Relaxed structures: Cr5Te8

One point defect at a time was put into Cr5Te8: Cr vacancy (site 2 of 3); Te vacancy (site 1 of 3); Cr interstitial. The perfect cell has 26 atoms. Its lattice was held, and the atoms relaxed.

Cr5Te8 (C2/m), spin-polarized, relaxed in PBEsol:
{"group": "C2/m", "cell": {"a": 11.881, "b": 7.752, "c": 8.9, "beta": 131.21}, "sites": [["Cr", "2a", 0, 0, 0], ["Cr", "4h", 0, 0.2681, 0.5], ["Cr", "4i", 0.2347, 0.5, 0.9877], ["Te", "4i", 0.0321, 0, 0.3307], ["Te", "4i", 0.0525, 0.5, 0.3344], ["Te", "8j", 0.2092, 0.2488, 0.1704]]}

A neutral Cr vacancy (site 2 of 3) in Cr5Te8 (C2/m), 26-atom cell, spin-polarized, relaxed in PBEsol:
25
Lattice="0 7.7516 0 -5.8611 0 6.6979 6.0198 0 6.6929" pbc="T T T"
Te -1.535 0 2.203
Te -1.304 3.876 2.276
Cr -2.935 2.039 3.355
Cr -2.935 5.712 3.355
Te 1.422 0 4.446
Te 1.677 3.876 4.485
Te -1.505 1.936 5.619
Te 4.546 1.932 5.566
Te -1.505 5.815 5.619
Te 4.546 5.82 5.566
Cr 2.963 0 6.599
Cr 0.015 3.876 6.579
Cr -5.733 0 6.687
Cr -2.994 3.876 6.688
Cr 3.165 3.876 6.824
Te 1.565 1.958 7.802
Te 1.565 5.794 7.802
Te -4.36 1.927 7.853
Te -4.36 5.824 7.853
Te -1.44 3.876 8.922
Te -1.267 0 8.97
Cr -2.827 1.778 10.026
Cr -2.827 5.974 10.026
Te 1.544 0 11.012
Te 1.542 3.876 11.177

A neutral Te vacancy (site 1 of 3) in Cr5Te8 (C2/m), 26-atom cell, spin-polarized, relaxed in PBEsol:
25
Lattice="0 7.7516 0 -5.8611 0 6.6979 6.0198 0 6.6929" pbc="T T T"
Te -1.534 0 2.222
Te -1.317 3.876 2.248
Cr 2.931 1.862 3.35
Cr 2.931 5.89 3.35
Cr -2.902 2.083 3.364
Cr -2.902 5.669 3.364
Te 1.438 0 4.442
Te 1.593 3.876 4.503
Te 4.528 1.929 5.513
Te 4.528 5.822 5.513
Te -1.377 1.927 5.585
Te -1.377 5.825 5.585
Cr 2.959 0 6.618
Cr -2.985 3.876 6.586
Cr -2.834 0 6.743
Cr 5.976 0 6.66
Cr 0.072 3.876 6.743
Cr 3.164 3.876 6.793
Te -4.355 1.92 7.812
Te -4.355 5.832 7.812
Te 1.582 1.941 7.855
Te 1.582 5.811 7.855
Te -1.484 3.876 8.917
Te 1.497 3.876 11.139
Te 1.744 0 11.18

A neutral Cr interstitial in Cr5Te8 (C2/m), 26-atom cell, spin-polarized, relaxed in PBEsol:
{"group": "P-1", "cell": {"a": 7.752, "b": 8.9, "c": 9.002, "alpha": 96.84, "beta": 90.0, "gamma": 90.0}, "sites": [["Cr", "1e", 0.5, 0.5, 0], ["Cr", "2i", 0.0126, 0.244, 0.7548], ["Cr", "2i", 0.2418, 0.9976, 0.9838], ["Cr", "2i", 0.247, 0.2501, 0.2539], ["Cr", "2i", 0.2563, 0.5032, 0.5115], ["Cr", "2i", 0.4799, 0.24, 0.7451], ["Te", "2i", 0.0001, 0.291, 0.4641], ["Te", "2i", 0.0008, 0.7857, 0.9547], ["Te", "2i", 0.2435, 0.0287, 0.6956], ["Te", "2i", 0.2442, 0.4649, 0.7979], ["Te", "2i", 0.2508, 0.9538, 0.2842], ["Te", "2i", 0.2519, 0.5483, 0.2145], ["Te", "2i", 0.4982, 0.2055, 0.0432], ["Te", "2i", 0.4997, 0.285, 0.458]]}
